Relaxed structures: Mo4S3Te5

In Mo4S3Te5, one S atom in 6 (site 1 of 3) was replaced by As or Br. All runs used one cell of 24 atoms, in which the atoms and the lattice relaxed.

Mo4S3Te5 (Pm), relaxed in LDA (CP2K):
{"group": "Pm", "cell": {"a": 5.773, "b": 3.364, "c": 13.787, "beta": 92.53}, "sites": [["Mo", "1a", 0.3654, 0, 0.2524], ["Mo", "1a", 0.9751, 0, 0.7409], ["Mo", "1b", 0.4582, 0.5, 0.7428], ["Mo", "1b", 0.8664, 0.5, 0.2525], ["S", "1a", 0.022, 0, 0.1491], ["S", "1a", 0.2916, 0, 0.638], ["S", "1b", 0.5438, 0.5, 0.3551], ["Te", "1a", 0.0479, 0, 0.392], ["Te", "1a", 0.3137, 0, 0.8818], ["Te", "1b", 0.518, 0.5, 0.1141], ["Te", "1b", 0.7826, 0.5, 0.6066], ["Te", "1b", 0.8154, 0.5, 0.8747]]}

As substituting for S (site 1 of 3) in Mo4S3Te5 (Pm), 1 in 6, relaxed in rev-vdW-DF2 (VASP):
24
Lattice="-3.4221 5.8592 -0.0045 -3.4221 -5.8592 0.0045 3.4221 -0.5177 13.6644" pbc="T T T"
Te -1.716 -2.912 1.549
Te -1.707 2.948 1.545
As 0 0.018 1.848
S -3.422 0.024 2.014
Mo -5.098 -0.944 3.45
Mo -1.746 -0.944 3.45
Mo -3.422 1.973 3.432
Mo -3.422 -3.85 3.46
S -1.696 -2.899 4.871
S -1.726 2.96 4.866
Te 0 0.035 5.322
Te -3.422 0.052 5.387
Te -1.711 -1.544 8.29
Te -1.711 4.316 8.286
S -3.422 1.42 8.714
S 0 1.419 8.711
Mo -3.422 -0.5 10.142
Mo 0 -0.5 10.139
Mo -1.711 -3.528 10.172
Mo -1.711 2.331 10.167
Te -1.711 -1.513 11.994
Te 1.711 -1.513 11.994
Te 0 -4.462 12.089
Te 0 1.399 12.083

As substituting for S (site 1 of 3) in Mo4S3Te5 (Pm), 1 in 6, relaxed in LDA (CP2K):
24
Lattice="-3.3959 5.8084 -0.0253 -3.3959 -5.8084 0.0253 3.3959 -0.5619 13.4999" pbc="T T T"
Te -1.702 -2.867 1.533
Te -1.694 2.941 1.507
As 0 0.035 1.847
S -3.396 0.041 2.01
Mo -3.396 -3.793 3.436
Mo -5.062 -0.914 3.416
Mo -1.73 -0.914 3.416
Mo -3.396 1.981 3.388
S -1.684 -2.847 4.81
S -1.712 2.961 4.785
Te -3.396 0.08 5.337
Te 0 0.065 5.274
Te -1.698 -1.608 8.177
Te -1.698 4.201 8.152
S -3.396 1.332 8.609
S 0 1.331 8.607
Mo -3.396 -0.565 10.011
Mo 0 -0.566 10.008
Mo -1.698 2.237 10.027
Mo -1.698 -3.571 10.052
Te -1.698 -1.564 11.847
Te 1.698 -1.564 11.847
Te 0 1.32 11.937
Te 0 -4.491 11.966

Br substituting for S (site 1 of 3) in Mo4S3Te5 (Pm), 1 in 6, relaxed in rev-vdW-DF2 (VASP):
24
Lattice="-3.402 5.8641 -0.007 -3.402 -5.8641 0.007 3.402 -0.5283 13.878" pbc="T T T"
Te -1.688 -2.93 1.585
Te -1.714 2.934 1.578
Br 0 0.01 1.852
S -3.402 0.028 2.083
Mo -3.402 -3.829 3.519
Mo -5.043 -1.004 3.525
Mo -1.761 -1.004 3.525
Mo -3.402 1.979 3.529
S -1.712 -2.916 4.981
S -1.69 2.948 4.974
Te 0 0.023 5.38
Te -3.402 0.02 5.462
Te -1.7 -1.541 8.44
Te -1.702 4.323 8.433
S -3.402 1.424 8.846
S 0 1.424 8.84
Mo -1.705 -3.526 10.318
Mo -3.402 -0.491 10.293
Mo 0 -0.487 10.291
Mo -1.697 2.338 10.311
Te -1.7 -1.513 12.144
Te 1.7 -1.513 12.144
Te 0 -4.449 12.241
Te 0 1.411 12.24

Br substituting for S (site 1 of 3) in Mo4S3Te5 (Pm), 1 in 6, relaxed in LDA (CP2K):
24
Lattice="-3.3766 5.8114 -0.0247 -3.3766 -5.8114 0.0247 3.3766 -0.5658 13.7229" pbc="T T T"
Te -1.701 2.918 1.549
Te -1.675 -2.893 1.574
Br 0 0.015 1.852
S -3.377 0.037 2.077
Mo -3.377 -3.776 3.5
Mo -5.001 -0.981 3.497
Mo -1.752 -0.981 3.497
Mo -3.377 1.977 3.491
S -1.7 -2.872 4.931
S -1.677 2.94 4.906
Te 0 0.043 5.332
Te -3.377 0.042 5.422
Te -1.688 -1.589 8.332
Te -1.689 4.222 8.307
S 0 1.35 8.736
S -3.377 1.351 8.743
Mo -1.692 -3.555 10.201
Mo -3.377 -0.54 10.166
Mo 0 -0.536 10.164
Mo -1.684 2.256 10.176
Te -1.687 -1.551 12.002
Te 1.687 -1.551 12.002
Te 0 -4.46 12.118
Te 0 1.347 12.099
